Relaxed structures: IrCo3

Films of IrCo3 with (11-20) faces were cut to different thicknesses. Each has the bulk's composition, and bare surfaces. The in-plane lattice was held at the bulk's, and all atoms relaxed.

IrCo3 (P-6m2), spin-polarized, relaxed in PBEsol:
{"group": "P-6m2", "cell": {"a": 2.578, "c": 16.139}, "sites": [["Co", "1e", "2/3", "1/3", 0], ["Co", "1f", "2/3", "1/3", 0.5], ["Co", "2g", 0, 0, 0.1204], ["Co", "2h", "1/3", "2/3", 0.2393], ["Ir", "2g", 0, 0, 0.3705]]}

The (11-20) surface of IrCo3 (P-6m2), 3.9 Å film, spin-polarized, relaxed in PBEsol:
24
Lattice="16.1386 0 0 0 4.4658 0 0 0 15.5784" pbc="T T F"
Co 3.892 0.823 6.636
Co 12.247 0.823 6.636
Ir 6.003 2.222 6.559
Ir 10.136 2.222 6.559
Co 8.069 3.647 6.597
Co 1.962 2.232 6.687
Co 14.177 2.232 6.687
Co 0 3.653 6.66
Co 1.953 0.008 7.789
Co 14.185 0.008 7.789
Co 8.069 1.424 7.789
Co 0 1.48 7.789
Co 3.907 3.028 7.789
Co 12.232 3.028 7.789
Ir 5.998 4.452 7.789
Ir 10.141 4.452 7.789
Co 3.892 0.823 8.943
Co 12.247 0.823 8.943
Co 1.962 2.232 8.892
Co 14.177 2.232 8.892
Co 0 3.653 8.919
Ir 6.003 2.222 9.02
Ir 10.136 2.222 9.02
Co 8.069 3.647 8.982

The (11-20) surface of IrCo3 (P-6m2), 5.2 Å film, spin-polarized, relaxed in PBEsol:
32
Lattice="16.1386 0 0 0 4.4658 0 0 0 16.8676" pbc="T T F"
Ir 5.986 2.242 6.609
Ir 10.153 2.242 6.609
Co 8.069 3.605 6.604
Co 3.871 0.866 6.688
Co 12.267 0.866 6.688
Co 0 3.58 6.749
Co 1.949 2.223 6.8
Co 14.189 2.223 6.8
Ir 6.008 0.012 7.588
Ir 10.131 0.012 7.588
Co 0 1.39 7.786
Co 8.069 1.462 7.789
Co 3.914 3.045 7.781
Co 12.225 3.045 7.781
Co 1.966 4.456 7.759
Co 14.172 4.456 7.759
Co 3.914 0.812 9.086
Co 12.225 0.812 9.086
Co 1.966 2.223 9.109
Co 14.172 2.223 9.109
Co 0 3.623 9.082
Co 8.069 3.695 9.079
Ir 6.008 2.245 9.28
Ir 10.131 2.245 9.28
Co 0 1.347 10.118
Co 1.949 4.456 10.068
Co 14.189 4.456 10.068
Co 3.871 3.099 10.179
Co 12.267 3.099 10.179
Ir 5.986 0.009 10.259
Ir 10.153 0.009 10.259
Co 8.069 1.372 10.264

The (11-20) surface of IrCo3 (P-6m2), 6.4 Å film, spin-polarized, relaxed in PBEsol:
40
Lattice="16.1386 0 0 0 4.4658 0 0 0 18.1567" pbc="T T F"
Ir 5.984 2.24 6.532
Ir 10.155 2.24 6.532
Co 8.069 3.652 6.588
Co 3.861 0.83 6.678
Co 12.277 0.83 6.678
Co 0 3.656 6.732
Co 1.92 2.221 6.787
Co 14.219 2.221 6.787
Ir 5.996 0.002 7.682
Ir 10.142 0.002 7.682
Co 8.069 1.459 7.726
Co 0 1.429 7.843
Co 3.904 3.013 7.776
Co 12.235 3.013 7.776
Co 1.961 4.456 7.831
Co 14.178 4.456 7.831
Co 3.9 0.745 9.078
Co 12.239 0.745 9.078
Co 2.001 2.242 9.078
Ir 6.017 2.232 9.078
Ir 10.122 2.232 9.078
Co 14.138 2.242 9.078
Co 0 3.675 9.078
Co 8.069 3.767 9.078
Co 0 1.429 10.314
Co 1.961 4.456 10.325
Co 14.178 4.456 10.325
Co 8.069 1.459 10.431
Co 3.904 3.013 10.38
Co 12.235 3.013 10.38
Ir 5.996 0.002 10.475
Ir 10.142 0.002 10.475
Co 1.92 2.221 11.369
Co 14.219 2.221 11.369
Co 0 3.656 11.425
Co 3.861 0.83 11.479
Co 12.277 0.83 11.479
Ir 5.984 2.24 11.625
Ir 10.155 2.24 11.625
Co 8.069 3.652 11.569
